Sn4Ge2HfSiO16 (Fmmm)

Sn4Ge2HfSiO16 was built from Sn2GeSiO8 (Pmmm; itself made from GeO2 by substitution) by replacing 50% of the Si by Hf in an ordered pattern.

We optimised the atoms and lattice with plane-wave r2SCAN in VASP, keeping the symmetry. We then ran the hybrid HSE06@PBE (GPAW) on the result. For comparison we relaxed it with PBE (VASP).

Computing times, on virtual CPUs of a shared server
Method | k-points | One run
r2SCAN (VASP) | 4×4×4 | not given
r2SCAN (GPAW) | 4×4×4 | 31 min on 8 CPUs
PBE (VASP) | 4×4×4 | not given
mBJ (VASP) | 4×4×4 | not given
HSE06@PBE (GPAW) | 2×2×2 | 4.3 min on 6 CPUs
One run is the wall time to compute the 24-atom cell from scratch, at fixed geometry with those k-points, plus any analysis of its bands, orbitals and charges, which differs between methods.

The crystal is orthorhombic (Fmmm). Its primitive cell in POSCAR format:
Sn4Ge2HfSiO16
1.0
-6.1531 0 0
3.0765 0 6.4572
-3.0765 6.5865 0
O Hf Si Ge Sn
16 1 1 2 4
Direct
0.146 0.292 0
0.646 0.292 0
0.8336 0.4715 0.3043
0.3621 0.5285 0.3043
0.354 0.708 0
0.854 0.708 0
0.6379 0.4715 0.6957
0.1664 0.5285 0.6957
0.126 0.8179 0.5
0.6919 0.8179 0.5
0.3409 0 0.8183
0.8492 0 0.8015
0.874 0.1821 0.5
0.3081 0.1821 0.5
0.6591 0 0.1817
0.1508 0 0.1985
0.5 0 0.5
0 0 0.5
0 0 0
0.5 0 0
0 0.5 0
0.5 0.5 0
0 0.5 0.5
0.5 0.5 0.5

At 0 K, the machine-learned potential MACE-MPA-0 finds it unstable, with imaginary vibration at the zone centre (down to 160i cm⁻¹). Its r2SCAN energy of mixing from Sn2GeSiO8 and Sn2GeHfO8 in the Pmmm structure is −29 meV/atom.

Method | Band gap (eV) | Formation energy (eV/atom) | Volume per atom (Å³) | Harmonic-mean electron mass (m_e)
r2SCAN | 2.12 | −2.173 | 10.90 | 0.268
HSE06@PBE | 3.23 | n/a | n/a | n/a
PBE | 1.08 | −1.907 | 11.31 | 0.223

In r2SCAN the gap is direct in this ordered cell; the valence edge is mainly O p; the conduction edge is mainly Sn s, O s and Ge s.